Relaxed structures: In2AlGaN4

Biaxial strain was applied to In2AlGaN4 in the (100) plane. Positive strain is tensile. Indices refer to the conventional cell of the ordered crystal (Cm). The atoms and the rest of the lattice relaxed, so that the only stress is the imposed one.

In2AlGaN4 (Cm), relaxed in PBEsol (VASP):
{"group": "Cm", "cell": {"a": 12.239, "b": 3.326, "c": 5.807, "beta": 117.84}, "sites": [["Al", "2a", 0.0041, 0.5, 0.8412], ["Ga", "2a", 0.2441, 0, 0.9076], ["In", "2a", 0.255, 0.5, 0.4264], ["In", "2a", 0.4948, 0.5, 0.3251], ["N", "2a", 0.0585, 0, 0.7448], ["N", "2a", 0.06, 0.5, 0.202], ["N", "2a", 0.2975, 0.5, 0.1087], ["N", "2a", 0.3261, 0, 0.6841]]}

In2AlGaN4 (Cm), -1% biaxial strain in the (100) plane, relaxed in PBEsol (VASP):
{"group": "Cm", "cell": {"a": 12.272, "b": 3.293, "c": 5.749, "beta": 117.41}, "sites": [["Al", "2a", 0.0041, 0.5, 0.8404], ["Ga", "2a", 0.2437, 0, 0.9069], ["In", "2a", 0.2536, 0.5, 0.4261], ["In", "2a", 0.4932, 0.5, 0.324], ["N", "2a", 0.0596, 0, 0.7451], ["N", "2a", 0.0606, 0.5, 0.2027], ["N", "2a", 0.2978, 0.5, 0.1093], ["N", "2a", 0.3275, 0, 0.6855]]}

In2AlGaN4 (Cm), -0.5% biaxial strain in the (100) plane, relaxed in PBEsol (VASP):
{"group": "Cm", "cell": {"a": 12.256, "b": 3.309, "c": 5.778, "beta": 117.62}, "sites": [["Al", "2a", 0.0041, 0.5, 0.8408], ["Ga", "2a", 0.2439, 0, 0.9073], ["In", "2a", 0.2543, 0.5, 0.4262], ["In", "2a", 0.494, 0.5, 0.3246], ["N", "2a", 0.059, 0, 0.745], ["N", "2a", 0.0603, 0.5, 0.2024], ["N", "2a", 0.2976, 0.5, 0.109], ["N", "2a", 0.3268, 0, 0.6848]]}

In2AlGaN4 (Cm), +0.5% biaxial strain in the (100) plane, relaxed in PBEsol (VASP):
{"group": "Cm", "cell": {"a": 12.223, "b": 3.342, "c": 5.836, "beta": 118.05}, "sites": [["Al", "2a", 0.0041, 0.5, 0.8416], ["Ga", "2a", 0.2443, 0, 0.9079], ["In", "2a", 0.2557, 0.5, 0.4267], ["In", "2a", 0.4955, 0.5, 0.3256], ["N", "2a", 0.058, 0, 0.7445], ["N", "2a", 0.0597, 0.5, 0.2017], ["N", "2a", 0.2973, 0.5, 0.1085], ["N", "2a", 0.3254, 0, 0.6834]]}

In2AlGaN4 (Cm), +1% biaxial strain in the (100) plane, relaxed in PBEsol (VASP):
{"group": "Cm", "cell": {"a": 12.206, "b": 3.359, "c": 5.865, "beta": 118.27}, "sites": [["Al", "2a", 0.4958, 0, 0.1579], ["Ga", "2a", 0.2555, 0.5, 0.0918], ["In", "2a", 0.0038, 0, 0.6739], ["In", "2a", 0.2437, 0, 0.573], ["N", "2a", 0.1752, 0.5, 0.3172], ["N", "2a", 0.2029, 0, 0.8918], ["N", "2a", 0.4406, 0, 0.7986], ["N", "2a", 0.4425, 0.5, 0.2558]]}

In2AlGaN4 (Cm), +1% biaxial strain in the (100) plane, relaxed in MS2 (VASP):
{"group": "Cm", "cell": {"a": 12.195, "b": 3.349, "c": 5.875, "beta": 118.28}, "sites": [["Al", "2a", 0.4955, 0, 0.1556], ["Ga", "2a", 0.2554, 0.5, 0.095], ["In", "2a", 0.0041, 0, 0.6709], ["In", "2a", 0.2435, 0, 0.575], ["N", "2a", 0.1744, 0.5, 0.3159], ["N", "2a", 0.204, 0, 0.8963], ["N", "2a", 0.441, 0, 0.7988], ["N", "2a", 0.4421, 0.5, 0.2524]]}

In2AlGaN4 (Cm), +1% biaxial strain in the (100) plane, other dimensions held, relaxed in PBEsol (VASP):
{"group": "Cm", "cell": {"a": 12.266, "b": 3.359, "c": 5.865, "beta": 118.07}, "sites": [["Al", "2a", 0.496, 0, 0.1582], ["Ga", "2a", 0.2555, 0.5, 0.0918], ["In", "2a", 0.0043, 0, 0.6742], ["In", "2a", 0.2443, 0, 0.5735], ["N", "2a", 0.1749, 0.5, 0.3172], ["N", "2a", 0.2025, 0, 0.8913], ["N", "2a", 0.4404, 0, 0.7984], ["N", "2a", 0.442, 0.5, 0.2553]]}
